Relaxed structures: GeO2

In GeO2, one O atom in 16 was replaced by N or F. All runs used one cell of 24 atoms, in which the atoms and the lattice relaxed.

N substituting for O in GeO2 (P41212), 1 in 16, spin-polarized, relaxed in PBEsol (our DFT code):
24
Lattice="-5.0293 4.9654 0.0208 -5.0269 -4.9628 0.0111 5.0053 0.0056 7.1493" pbc="T T T"
Ge -3.38 1.599 0.016
O -3.682 -1.63 0.31
O -3.59 3.317 0.316
O -3.858 -4.118 1.505
O -3.886 0.846 1.52
Ge -4.146 -0.869 1.822
Ge -4.131 4.092 1.801
N -0.914 -1.118 1.981
O -5.865 -1.111 2.101
O -3.396 -1.348 3.334
O -3.334 3.596 3.289
Ge -1.663 -1.592 3.597
Ge -1.619 3.348 3.576
O -1.422 -3.314 3.891
O -1.361 1.629 3.873
O -1.189 -0.833 5.113
O -1.13 4.116 5.076
Ge -0.902 -4.097 5.375
Ge -0.907 0.879 5.397
O -4.219 1.135 5.69
O 0.808 1.112 5.694
O 3.334 1.334 6.858
O -1.708 1.416 6.862
Ge 1.604 -3.329 7.15

N substituting for O in GeO2 (P41212), 1 in 16, spin-polarized, relaxed in PBE (CP2K):
24
Lattice="-5.1394 5.0816 0.0224 -5.1224 -5.0642 0.0076 5.1095 0.0019 7.3007" pbc="T T T"
Ge -3.478 1.612 0.014
O -3.757 -1.708 0.343
O -3.665 3.345 0.346
O -3.935 -4.252 1.506
O -3.959 0.823 1.525
Ge -4.185 4.157 1.837
Ge -4.205 -0.907 1.857
N -0.874 -1.177 2.042
O -5.938 -1.138 2.167
O -3.358 3.696 3.339
O -3.414 -1.355 3.377
Ge -1.669 -1.597 3.674
Ge -1.63 3.454 3.657
O -1.442 -3.334 3.996
O -1.386 1.722 3.983
O -1.218 -0.794 5.193
O -1.16 4.261 5.16
Ge -0.941 -4.155 5.485
Ge -0.956 0.933 5.512
O -4.354 1.189 5.83
O 0.775 1.154 5.837
O 3.353 1.345 6.98
O -1.793 1.44 6.986
Ge 1.614 -3.426 7.3

F substituting for O in GeO2 (P41212), 1 in 16, spin-polarized, relaxed in PBEsol (our DFT code):
24
Lattice="-5.092 5.1037 0.1455 -4.8849 -4.8958 0.06 4.8408 -0.0417 7.4038" pbc="T T T"
Ge -3.315 -3.221 0.044
O -3.373 3.337 0.364
O -3.714 -1.567 0.463
O -3.677 -4.144 1.497
O -3.902 0.918 1.591
F -0.611 -1.336 1.682
Ge -3.984 4.127 1.788
Ge -4.149 -0.784 1.977
O -5.86 -1.007 2.354
O -3.354 -1.255 3.449
O -3.455 3.671 3.392
Ge -1.747 3.428 3.808
Ge -1.642 -1.405 3.979
O -1.52 1.729 4.197
O -1.563 -3.172 4.274
O -1.313 4.238 5.297
Ge -0.962 -4.061 5.646
O -1.551 -0.668 5.628
Ge -1.131 1.031 5.774
O 0.607 1.176 6.016
O -4.348 1.355 6.1
O 3.161 1.102 7.15
O -1.855 1.739 7.209
Ge 1.497 1.555 7.472

F substituting for O in GeO2 (P41212), 1 in 16, spin-polarized, relaxed in PBE (CP2K):
24
Lattice="-5.1974 5.1821 0.1459 -5.0388 -5.0246 0.09 4.9463 -0.0399 7.5192" pbc="T T T"
O -3.427 3.327 0.386
O -3.845 -1.663 0.504
O -3.719 -4.286 1.515
O -4.018 0.867 1.611
F -0.552 -1.324 1.739
Ge -4.014 4.181 1.801
Ge -4.259 -0.849 2.027
O -5.985 -1.064 2.423
O -3.463 3.743 3.419
O -3.453 -1.296 3.518
Ge -1.74 3.504 3.856
Ge -1.725 -1.467 4.076
O -1.526 1.787 4.258
O -1.692 -3.247 4.433
O -1.32 4.325 5.36
O -1.619 -0.644 5.706
Ge -1.064 -4.173 5.786
Ge -1.185 1.067 5.856
O 0.566 1.191 6.14
O -4.54 1.34 6.242
O 3.167 1.053 7.266
O -1.968 1.782 7.278
Ge 1.511 -3.364 7.569
Ge 1.494 1.529 7.602
